Sn2Cd2Se3Te (Pm)

Sn2Cd2Se3Te was modelled from Mg2Cd2Se3Te (Pm; itself made from CdSe by substitution) by replacing Mg by Zn, then replacing Zn by Sn.

Structure relaxed by PBEsol in our DFT code. Relaxed separately: the hybrid HSE06 (our DFT code), the machine-learned potential SevenNet-l3i5 and r2SCAN (our DFT code).

Computing times, on virtual CPUs of a shared AMD EPYC server
Method | k-points | One run
PBEsol (our DFT code) | 5×9×5 | 2.1 min on 1 CPU
r2SCAN (our DFT code) | 5×9×5 | 2.4 min on 1 CPU
MVS (VASP) | 5×9×5 | not given
HSE06 (our DFT code) | 5×9×5 | 1.7 min on 12 CPUs
HSE06 (VASP) | 3×5×3 | not given
SevenNet-l3i5 | n/a | under 1 s on 1 CPU
One run is the wall time to compute the 8-atom cell from scratch, at fixed geometry with those k-points, plus any analysis of its bands, orbitals and charges, which differs between methods.

The cell's proportions changed by 33% as it relaxed. HSE06 tends to make a metal's bands too wide and its moments too large, so a GGA is often nearer to measurement. The density of states is a broadened average over interpolated bands, and can be 20% or more from the value at the Fermi level itself.

Property | Method and value
Formation energy (eV/atom) | PBEsol gives −0.333, HSE06 gives −0.414, SevenNet-l3i5 gives −0.376, r2SCAN gives −0.412
Volume per atom (Å³) | PBEsol gives 31.01, HSE06 gives 32.47, SevenNet-l3i5 gives 33.95, r2SCAN gives 32.26
Density of states at E_F (states/eV per atom) | PBEsol gives 0.11, HSE06 gives 0.06, r2SCAN gives 0.09
Highest phonon at Γ (cm⁻¹) | PBEsol gives 161, SevenNet-l3i5 gives 141, r2SCAN gives 155

It has no band gap in PBEsol. It has none in HSE06 either.

At 0 K, PBEsol finds no imaginary vibration at the zone centre, though r2SCAN finds a vibration that is very soft or unstable.

data_Sn2Cd2Se3Te
_symmetry_space_group_name_H-M 'Pm'
_symmetry_Int_Tables_number 6
_cell_length_a 6.093
_cell_length_b 4.868
_cell_length_c 8.365
_cell_angle_alpha 90
_cell_angle_beta 90.03
_cell_angle_gamma 90
loop_
_atom_site_label
_atom_site_fract_x
_atom_site_fract_y
_atom_site_fract_z
Sn1 0.4224 0 0.6669
Sn2 0.444 0.5 0.1671
Se1 0.4282 0.5 0.8337
Se2 0.9106 0.5 0.1688
Se3 0.4297 0 0.3316
Cd1 0.978 0.5 0.8472
Cd2 0.9795 0 0.3191
Te1 0.911 0 0.6656